Crystal record: Y3Sc2Al3N8 (Cm)

The starting structure is that of Y3ScN4 (R-3m), with half of the Y replaced by Al in one ordered arrangement.

Structure relaxed by PBEsol in the program VASP. Also run on that structure: r2SCAN (VASP). Relaxed separately: the machine-learned potential PET-OMAD-S.

Computing times, on virtual CPUs of a shared server
Method | k-points | One run
PBEsol (VASP) | 8×5×8 | 4.1 min on 6 CPUs
r2SCAN (VASP) | 8×5×8 | 4.1 min on 16 CPUs
PET-OMAD-S | n/a | under 1 s on 1 CPU
One run is the wall time to compute the 16-atom cell from scratch, at fixed geometry with those k-points, plus any analysis of its bands, orbitals and charges, which differs between methods.

Monoclinic, Cm (No. 8), with a = 20.780 Å, b = 3.173 Å, c = 5.540 Å, β = 96.1°
N 2a (0.5603, 0, 0.209), 2a (0.1909, 0, 0.056), 2a (0.9331, 0, 0.304), 2a (0.3267, 0, 0.444), 2a (0.0563, 0, 0.673), 2a (0.6794, 0, 0.538), 2a (0.4343, 0, 0.815), 2a (0.8246, 0, 0.935)
Al 2a (0.3787, 0, 0.122), 2a (0.1184, 0, 0.395), 2a (0.8780, 0, 0.628)
Sc 2a (0.9945, 0, 0.006), 2a (0.4943, 0, 0.498)
Y 2a (0.7565, 0, 0.250), 2a (0.2531, 0, 0.743), 2a (0.6210, 0, 0.884)

At 0 K, PET-OMAD-S finds no imaginary vibration in a supercell of 32 atoms.

Band gap (eV): PBEsol gives 0.44, r2SCAN gives 0.95
Formation energy (eV/atom): PBEsol gives −1.548, PET-OMAD-S gives −1.552
Volume per atom (Å³): PBEsol gives 11.35, PET-OMAD-S gives 11.31
Bulk modulus (GPa): PET-OMAD-S gives 184
Harmonic-mean electron mass (m_e): PBEsol gives 0.277
Harmonic-mean hole mass (m_e): PBEsol gives 0.46

In PBEsol the gap is indirect; the valence edge is mainly N p; the conduction edge is mainly Y d and Sc d.